Crystal record: Cs2KRbAg2Sb2 (Pm)

Cs2KRbAg2Sb2 was derived from CsRbAgSb (Ama2) by replacing 50% of the Rb by K in an ordered pattern.

Our DFT code relaxed the cell in HSE06, with our DFT code's soft PAW datasets, plane waves to 420 eV, Gaussian smearing of 0.02 eV. That geometry also served for SCAN (GPAW). A copy was also relaxed with r2SCAN (our DFT code) and the machine-learned potential PET-OMAD-S.

Computing times, on virtual CPUs of a shared AMD EPYC server
Method | k-points | One run
HSE06 (our DFT code) | 4×4×4 | 68 s on 4 CPUs
r2SCAN (our DFT code) | 4×4×4 | 1.7 min on 1 CPU
SCAN (GPAW) | 4×4×4 | not given
r2SCANh (VASP) | 3×3×3 | not given
PET-OMAD-S | n/a | under 1 s on 1 CPU
One run is the wall time to compute the 8-atom cell from scratch, at fixed geometry with those k-points, plus any analysis of its bands, orbitals and charges, which differs between methods. Semilocal runs correct the energies, forces and stresses of r2SCANh (VASP) for a coarse k-mesh, and a single run's time leaves them out.

Spin-orbit coupling is left out of the properties listed below, though the crystal holds Sb.

Band gap (eV): HSE06 gives 1.73, r2SCAN gives 1.54, SCAN gives 1.46
Formation energy (eV/atom): HSE06 gives −0.444, r2SCAN gives −0.488, PET-OMAD-S gives −0.360
Volume per atom (Å³): HSE06 gives 40.29, r2SCAN gives 39.63, PET-OMAD-S gives 37.67
Bulk modulus (GPa): PET-OMAD-S gives 15
Harmonic-mean electron mass (m_e): r2SCAN gives 0.633
Shear modulus (GPa): PET-OMAD-S gives 9
Debye temperature from elasticity (K): PET-OMAD-S gives 134

In HSE06 the gap is nearly direct. VdW-DF3-opt2 in the program Quantum ESPRESSO disagrees on the harmonic-mean electron mass, giving 0.288 m_e. All-electron LDA in the program Elk disagrees on the band gap, giving 1.00 eV.

At 0 K, HSE06 finds no imaginary vibration at the zone centre.

The crystal is monoclinic (Pm). Its primitive cell in extended XYZ format, in Å:
8
Lattice="-6.6929 0 0 0 -4.1858 5.5692 0 4.3632 5.6996" pbc="T T T"
K -1.673 1.443 7.559
Rb -5.02 -1.133 7.38
Ag -6.681 0.055 3.671
Ag -3.358 0.055 3.671
Sb -1.673 2.166 3.865
Sb -5.02 -2.083 3.672
Cs -1.673 -2.921 5.648
Cs -5.02 3.065 5.63